Relaxed structures: NaBiSe2

In NaBiSe2, every Bi atom was replaced by P or Sb. Each began in the structure of NaBiSe2, and the atoms and the lattice relaxed within its symmetry.

NaBiSe2 (R3m), relaxed in r2SCAN (VASP):
{"group": "R3m", "cell": {"a": 4.159, "c": 21.992}, "sites": [["Bi", "3a", 0, 0, 0.8304], ["Na", "3a", 0, 0, 0], ["Se", "3a", 0, 0, 0.242], ["Se", "3a", 0, 0, 0.4188]]}

NaBiSe2 (R3m), relaxed in PBEsol (Quantum ESPRESSO):
{"group": "R3m", "cell": {"a": 4.127, "c": 21.824}, "sites": [["Bi", "3a", 0, 0, 0.8304], ["Na", "3a", 0, 0, 0.9999], ["Se", "3a", 0, 0, 0.2423], ["Se", "3a", 0, 0, 0.4185]]}

NaBiSe2 (R3m), relaxed in WC (GPAW):
{"group": "R3m", "cell": {"a": 4.134, "c": 21.889}, "sites": [["Bi", "3a", 0, 0, 0.1696], ["Na", "3a", 0, 0, 0.0001], ["Se", "3a", 0, 0, 0.5812], ["Se", "3a", 0, 0, 0.7579]]}

NaBiSe2 (R3m), relaxed in rSCAN (VASP):
{"group": "R3m", "cell": {"a": 4.161, "c": 21.993}, "sites": [["Bi", "3a", 0, 0, 0.1696], ["Na", "3a", 0, 0, 0], ["Se", "3a", 0, 0, 0.5813], ["Se", "3a", 0, 0, 0.758]]}

NaBiSe2 (R3m), relaxed in r2SCAN-L (VASP):
{"group": "R3m", "cell": {"a": 4.162, "c": 21.931}, "sites": [["Bi", "3a", 0, 0, 0.8304], ["Na", "3a", 0, 0, 0.0001], ["Se", "3a", 0, 0, 0.2425], ["Se", "3a", 0, 0, 0.4182]]}

NaPSe2 (R3m), unstable to distortion according to a learned potential, relaxed in PBEsol (Quantum ESPRESSO):
{"group": "R3m", "cell": {"a": 3.741, "c": 20.994}, "sites": [["Na", "3a", 0, 0, 0.0016], ["P", "3a", 0, 0, 0.1691], ["Se", "3a", 0, 0, 0.5706], ["Se", "3a", 0, 0, 0.7676]]}

NaPSe2 (R3m), unstable to distortion according to a learned potential, relaxed in WC (GPAW):
{"group": "R3m", "cell": {"a": 3.753, "c": 21.083}, "sites": [["Na", "3a", 0, 0, 0.9982], ["P", "3a", 0, 0, 0.831], ["Se", "3a", 0, 0, 0.2325], ["Se", "3a", 0, 0, 0.4295]]}

NaPSe2 (R3m), unstable to distortion according to a learned potential, relaxed in r2SCAN-L (VASP):
{"group": "R3m", "cell": {"a": 3.795, "c": 21.081}, "sites": [["Na", "3a", 0, 0, 0.0003], ["P", "3a", 0, 0, 0.1694], ["Se", "3a", 0, 0, 0.5724], ["Se", "3a", 0, 0, 0.7668]]}

NaSbSe2 (R3m), relaxed in r2SCAN (VASP):
{"group": "R3m", "cell": {"a": 4.084, "c": 21.788}, "sites": [["Na", "3a", 0, 0, 0.0005], ["Sb", "3a", 0, 0, 0.1694], ["Se", "3a", 0, 0, 0.5794], ["Se", "3a", 0, 0, 0.7594]]}

NaSbSe2 (R3m), relaxed in PBEsol (Quantum ESPRESSO):
{"group": "R3m", "cell": {"a": 4.052, "c": 21.633}, "sites": [["Na", "3a", 0, 0, 0.9997], ["Sb", "3a", 0, 0, 0.8305], ["Se", "3a", 0, 0, 0.2406], ["Se", "3a", 0, 0, 0.4204]]}

NaSbSe2 (R3m), relaxed in WC (GPAW):
{"group": "R3m", "cell": {"a": 4.059, "c": 21.709}, "sites": [["Na", "3a", 0, 0, 0.9994], ["Sb", "3a", 0, 0, 0.8306], ["Se", "3a", 0, 0, 0.2404], ["Se", "3a", 0, 0, 0.4208]]}

NaSbSe2 (R3m), relaxed in rSCAN (VASP):
{"group": "R3m", "cell": {"a": 4.084, "c": 21.803}, "sites": [["Na", "3a", 0, 0, 0], ["Sb", "3a", 0, 0, 0.8305], ["Se", "3a", 0, 0, 0.2403], ["Se", "3a", 0, 0, 0.4204]]}

NaSbSe2 (R3m), relaxed in r2SCAN-L (VASP):
{"group": "R3m", "cell": {"a": 4.088, "c": 21.738}, "sites": [["Na", "3a", 0, 0, 0.0002], ["Sb", "3a", 0, 0, 0.1695], ["Se", "3a", 0, 0, 0.58], ["Se", "3a", 0, 0, 0.7591]]}
